Computed properties of LiScTaCoCu2Al3 (Pm)

This crystal was built from Sc2ZrCoCu2Al3 (Amm2) by replacing 50% of the Sc by Li in an ordered pattern, then replacing Zr by Ta.

We optimised the atoms and lattice with plane-wave r2SCAN in our DFT code, keeping the symmetry. For comparison we relaxed it with the hybrid HSE06 (our DFT code) and PBEsol (our DFT code).

Computing times, on virtual CPUs of a shared AMD EPYC server
Method | k-points | One run
r2SCAN (our DFT code) | 8×6×5 | 2 min on 1 CPU
PBEsol (our DFT code) | 8×6×5 | 71 s on 1 CPU
r2SCAN (our DFT code, second run) | 8×6×5 | 2.6 min on 2 CPUs
HSE06 (our DFT code) | 8×6×5 | 2.5 min on 4 CPUs
One run is the wall time to compute the 9-atom cell from scratch, at fixed geometry with those k-points, plus any analysis of its bands, orbitals and charges, which differs between methods.

The properties listed below are for a state with no moment on Co. HSE06 tends to make a metal's bands too wide and its moments too large, so a GGA is often nearer to measurement. The density of states is a broadened average over interpolated bands, and can be 20% or more from the value at the Fermi level itself.

{"space_group": "Pm (No. 6)", "abc_angstrom": [6.237, 3.839, 6.342], "angles": [90, 117.02, 90], "sites": [["Al", "1b", 0.9556, 0.5, 0.0023], ["Al", "1b", 0.2038, 0.5, 0.7556], ["Al", "1b", 0.4418, 0.5, 0.2359], ["Li", "1a", 0.7932, 0, 0.5909], ["Sc", "1a", 0.2061, 0, 0.4119], ["Co", "1a", 0.2047, 0, 0.9924], ["Cu", "1b", 0.5517, 0.5, 0.6692], ["Cu", "1b", 0.8604, 0.5, 0.3399], ["Ta", "1a", 0.6029, 0, 0.0019]]}

Property | r2SCAN | HSE06 | PBEsol
Formation energy (eV/atom) | −0.221 | −0.169 | −0.232
Volume per atom (Å³) | 15.03 | 15.12 | 14.84
Bulk modulus (GPa) | 108 | n/a | 110
Density of states at E_F (states/eV per atom) | 0.65 | 0.46 | 0.71
Shear modulus (GPa) | 47 | n/a | n/a
Debye temperature from elasticity (K) | 375 | n/a | n/a

It has no band gap in r2SCAN. It has none in HSE06 either. Local-orbital PBEsol in the program CP2K has no result, as its relaxation didn't settle in 14 steps.

At 0 K, PBEsol finds no imaginary vibration at the zone centre.